Relaxed structures: Hf3TiO8

In Hf3TiO8, every Hf atom was replaced by Si, Zr or Sn. Each began in the structure of Hf3TiO8, and the atoms and the lattice relaxed within its symmetry.

TiSi3O8 (C222), relaxed in PBE (VASP):
{"group": "C222", "cell": {"a": 5.083, "b": 8.857, "c": 5.091}, "sites": [["O", "4g", 0, 0.2904, 0], ["O", "4h", 0, 0.2193, 0.5], ["O", "8l", 0.2418, 0.4501, 0.7619], ["Si", "2b", 0, 0.5, 0], ["Si", "4k", 0.25, 0.25, 0.7563], ["Ti", "2d", 0, 0, 0.5]]}

TiSn3O8 (C222), relaxed in PBEsol (SIESTA):
{"group": "C222", "cell": {"a": 5.603, "b": 10.402, "c": 5.61}, "sites": [["O", "4g", 0, 0.3001, 0], ["O", "4h", 0, 0.1924, 0.5], ["O", "8l", 0.2412, 0.0458, 0.7399], ["Sn", "2b", 0, 0.5, 0], ["Sn", "4k", 0.25, 0.25, 0.7451], ["Ti", "2d", 0, 0, 0.5]]}
